Sr3Ti2ZrO9 (P4/mmm)

Sr3Ti2ZrO9 was derived from Sr3Ti2SnO9 (P4/mmm; itself made from SrTiO3 by substitution) by replacing Sn by Zr.

Method
Quantum ESPRESSO relaxed the cell in PBE, with GBRV 1.5 ultrasoft PBE pseudopotentials, cutoffs of 60 Ry for the orbitals and 480 Ry for the density, and Gaussian smearing of 0.02 eV. That geometry also served for revPBE+U (VASP; U = 4.2 eV on Ti d). A copy was also relaxed with the machine-learned potential MACE-MPA-0.

Computing times, on virtual CPUs of a shared server
Method | k-points | One run
PBE (Quantum ESPRESSO) | 7×7×2 | 3.7 min on 8 CPUs
revPBE+U (VASP) | 7×7×2 | not given
r2SCAN (VASP) | 7×7×2 | not given
MACE-MPA-0 | n/a | under 1 s on 1 CPU
One run is the wall time to compute the 15-atom cell from scratch, at fixed geometry with those k-points, plus any analysis of its bands, orbitals and charges, which differs between methods.

A machine-learned potential finds that this structure, once disturbed, distorts and gains at least 11 meV per atom.

Properties
Band gap (eV): PBE gives 1.78, revPBE+U gives 2.31
Formation energy (eV/atom): PBE gives −3.162, MACE-MPA-0 gives −3.292
Volume per atom (Å³): PBE gives 13.04, MACE-MPA-0 gives 13.16
Harmonic-mean electron mass (m_e): revPBE+U gives 0.739

In PBE the gap is indirect; the valence edge is mainly O p; the conduction edge is mainly Ti d.

Experiment
A sample of this composition has been made, with a cell that fits Pm-3m (Rendón-Angeles et al., 2026).

Stability
At 0 K, MACE-MPA-0 finds it unstable, with imaginary vibration at the zone centre (down to 213i cm⁻¹).

Structure
data_Sr3Ti2ZrO9
_symmetry_space_group_name_H-M 'P4/mmm'
_symmetry_Int_Tables_number 123
_cell_length_a 4.036
_cell_length_b 4.036
_cell_length_c 12.009
_cell_angle_alpha 90
_cell_angle_beta 90
_cell_angle_gamma 90
loop_
_atom_site_label
_atom_site_fract_x
_atom_site_fract_y
_atom_site_fract_z
O1 0 0.5 0.1621
O2 0.5 0.5 0.3229
O3 0.5 0.5 0
O4 0 0.5 0.5
Ti1 0.5 0.5 0.1624
Sr1 0 0 0.3205
Sr2 0 0 0
Zr1 0.5 0.5 0.5